Orthorhombic Cd2YPt from first principles

Cd2YPt was derived from Mg2LaPd (Cmcm) by replacing Pd by Pt, then replacing Mg by Cd, then replacing La by Y.

The geometry is from r2SCAN (our DFT code, 500 eV cutoff) under symmetry constraints. Single-point runs followed with the hybrid HSE06 (our DFT code). Values from PBEsol (our DFT code) follow a separate relaxation.

Computing times, on virtual CPUs of a shared AMD EPYC server
Method | k-points | One run
r2SCAN (our DFT code) | 9×9×4 | 91 s on 1 CPU
r2SCAN (VASP) | 9×9×4 | not given
PBEsol (our DFT code) | 9×9×4 | 54 s on 1 CPU
r2SCAN+SOC (our DFT code) | 9×9×4 | 1.9 min on 2 CPUs
HSE06 (our DFT code) | 7×7×3 | 52 s on 4 CPUs
One run is the wall time to compute the 8-atom cell from scratch, at fixed geometry with those k-points, plus any analysis of its bands, orbitals and charges, which differs between methods.

HSE06 tends to make a metal's bands too wide and its moments too large, so a GGA is often nearer to measurement. The density of states is a broadened average over interpolated bands, and can be 20% or more from the value at the Fermi level itself.

Property | Method and value
Formation energy (eV/atom) | r2SCAN gives −0.722, PBEsol gives −0.653
Volume per atom (Å³) | r2SCAN gives 21.73, PBEsol gives 21.10
Bulk modulus (GPa) | PBEsol gives 96
Density of states at E_F (states/eV per atom) | r2SCAN gives 0.42, HSE06 gives 0.34, PBEsol gives 0.44
Shear modulus (GPa) | PBEsol gives 33
Debye temperature from elasticity (K) | PBEsol gives 219

It has no band gap in r2SCAN. It has none in HSE06 either.

At 0 K, PBEsol finds no imaginary vibration at the zone centre.

The crystal is orthorhombic (Cmcm). Its primitive cell in JSON:
{"lattice_angstrom": [[2.0703, -4.9269, 0.0], [2.0703, 4.9269, 0.0], [0.0, 0.0, 8.5205]], "species": ["Cd", "Cd", "Cd", "Cd", "Pt", "Pt", "Y", "Y"], "fractional": [[0.6414, 0.3586, 0.048], [0.3586, 0.6414, 0.952], [0.3586, 0.6414, 0.548], [0.6414, 0.3586, 0.452], [0.2297, 0.7703, 0.25], [0.7703, 0.2297, 0.75], [0.9341, 0.0659, 0.25], [0.0659, 0.9341, 0.75]]}